Tetragonal Mn4Al6WO16 from first principles

The starting structure is that of Ca4Al6MoO16 (I-4), with Ca replaced by Mn, and Mo replaced by W.

Method
VASP relaxed the atoms and the lattice in PBE+U, with PBE PAW potentials (O, Al, Mn_pv, W_sv), a 520 eV cutoff, Gaussian smearing of 0.05 eV, U = 3.9 eV on Mn d, U = 6.2 eV on W d and 4×4×4 k-points along the computed cell's own vectors. r2SCAN was run once at that geometry, with no U, from the same starting spins. The spins are collinear and spin–orbit coupling is left out, so no moment has an orbital part. An atom's moment is the part within a sphere round it, so the atoms' moments needn't add up to the cell's. In a test, such moments on V to Ni lay typically 0.2 to 0.4 μB from measured ordered moments. In a test, a search of spin orders like the one below ended with antiparallel spins for three in four known antiferromagnets, and with parallel ones for seven in eight ferromagnets.

Computing times, on virtual CPUs of a shared Intel Xeon server
Method | k-points | Work | Runs | Total CPU time
PBE+U (VASP) | 4×4×4 | 1 cell of 27 atoms, relaxed | 6 | 4 h
r2SCAN (VASP) | 4×4×4 | 1 cell of 27 atoms, fixed geometry | 1 | 95 min
A total includes any relaxation, mostly from another method's geometry, and further runs for band edges, spin states, other properties or references, whose cells and meshes can differ.

The PBE+U formation energy is against the pure elements, each relaxed by the same method but with no U on Mn or W. It includes the fitted corrections of Wang et al. (2021) that the Materials Project uses: −0.687 eV for each O, −1.668 eV for each Mn and −4.438 eV for each W. In a test on known compounds, such values lay typically 0.05 eV per atom from measured enthalpies, and over 0.18 in one case of ten. It doesn't show whether the crystal is stable against other compounds.

Structure
The crystal is tetragonal (I-4). Its 27-atom cell in fractional coordinates:
a, b, c = 7.953, 7.953, 7.953 Å; α, β, γ = 110.08°, 110.08°, 108.26°
O 0.4073 0.005 0.7071
O 0.7033 0.265 0.2697
O 0.4243 0.726 0.0109
O 0.735 0.0047 0.4383
O 0.995 0.7021 0.4022
O 0.274 0.2849 0.6984
O 0.2979 0.7002 0.2929
O 0.9953 0.4336 0.7303
O 0.7151 0.4134 0.9891
O 0.5664 0.2967 0.5617
O 0.2998 0.5927 0.5978
O 0.5866 0.5757 0.3016
O 0.083 0.9536 0.8118
O 0.0464 0.8583 0.1294
O 0.1417 0.2712 0.1882
O 0.7288 0.917 0.8706
Al 0.5142 0.7554 0.2619
Al 0.25 0.75 0.5
Al 0.7477 0.4858 0.2412
Al 0.75 0.25 0.5
Al 0.4935 0.2523 0.7381
Al 0.2446 0.5065 0.7588
Mn 0.5406 0.9856 0.977
Mn 0.0144 0.9915 0.555
Mn 0.0085 0.5636 0.023
Mn 0.4364 0.4594 0.445
W 0 0 0

Spin moments in μB, in the same order of atoms:
PBE+U: 0.01 0.01 0.02 −0.01 −0.01 −0.02 0.01 0.01 0.02 −0.01 −0.01 −0.02 0.00 0.00 0.00 0.00 0.00 0.00 0.00 0.00 0.00 0.00 4.62 −4.62 4.62 −4.62 0.00
r2SCAN: 0.02 0.03 0.03 −0.03 −0.02 −0.03 0.02 0.03 0.03 −0.03 −0.02 −0.03 −0.01 0.01 −0.01 0.01 0.00 0.00 0.00 0.00 0.00 0.00 4.53 −4.53 4.53 −4.53 0.00

Results
Property | Method and value
Net spin moment of the 27-atom cell | PBE+U gives 0.00 μB, r2SCAN gives 0.00 μB
Formation energy | PBE+U gives −2.811 eV/atom
Volume | PBE+U gives 14.34 Å³ per atom

In PBE+U the state given has antiparallel spins that cancel, and a gap at the computed k-points. Its spins started with sizes of 5 μB on Mn. The crystal was first relaxed from a start with parallel spins, and two other patterns of signs were then tried at that geometry. The lower lay 4 meV per atom of Mn below the first state, so it was relaxed in its turn and is the one given. The first had parallel spins, with a net moment of 20.00 μB for this cell. So small a difference leaves the true order open. The relaxation kept the symmetry of the atoms and their starting spins. Any distortions of under 0.02 Å were then averaged out.